Crystal record: Cs2Mg2Zn6As3P3 (Fmm2)

Cs2Mg2Zn6As3P3 was derived from CsCdZn3As3 (Pmm2) by replacing Cd by Mg, then replacing 50% of the As by P in an ordered pattern, then rearranging the P and As atoms into a pattern of space group Fmm2.

Structure relaxed by HSE06 in the program VASP. Relaxed separately: r2SCAN (VASP) and the machine-learned potential PET-OMat-S.

Computing times, on virtual CPUs of a shared AMD EPYC server
Method | k-points | One run
HSE06 (VASP) | 2×2×2 | 5.5 min on 8 CPUs
r2SCAN (VASP) | 5×5×5 | 5.1 min on 8 CPUs
TASK (VASP) | 5×5×5 | 4.8 min on 4 CPUs
PET-OMat-S | n/a | under 1 s on 1 CPU
One run is the wall time to compute the 16-atom cell from scratch, at fixed geometry with those k-points, plus any analysis of its bands, orbitals and charges, which differs between methods. Semilocal runs correct the energies, forces and stresses of HSE06 (VASP) for a coarse k-mesh, and a single run's time leaves them out.

The formation energy's elemental references include orthorhombic P. The HSE06 k-mesh is coarse, which can put its gap about 0.1 eV off.

data_Cs2Mg2Zn6As3P3
_symmetry_space_group_name_H-M 'Fmm2'
_symmetry_Int_Tables_number 42
_cell_length_a 8.316
_cell_length_b 8.5
_cell_length_c 21.214
_cell_angle_alpha 90
_cell_angle_beta 90
_cell_angle_gamma 90
loop_
_atom_site_label
_atom_site_fract_x
_atom_site_fract_y
_atom_site_fract_z
Zn1 0.253 0 0.3265
Zn2 0.2499 0 0.1757
Zn3 0 0.2498 0.1751
P1 0.25 0.25 0.2489
P2 0 0 0.8855
As1 0 0 0.3904
As2 0 0 0.6116
As3 0 0 0.1114
Mg1 0 0.2512 0.3233
Cs1 0.25 0.25 0.4996

Property | HSE06 | r2SCAN | PET-OMat-S
Band gap (eV) | 1.07 | 0.61 | n/a
Formation energy (eV/atom) | −0.496 | −0.520 | −0.419
Volume per atom (Å³) | 23.43 | 23.12 | 23.95
Bulk modulus (GPa) | n/a | n/a | 31

In HSE06 the gap is direct; the valence edge is mainly As p and P p; the conduction edge is mainly Zn s. PBEsol in the program VASP disagrees on the band gap, giving 0.21 eV.

At 0 K, PET-OMat-S finds no imaginary vibration in a supercell of 64 atoms.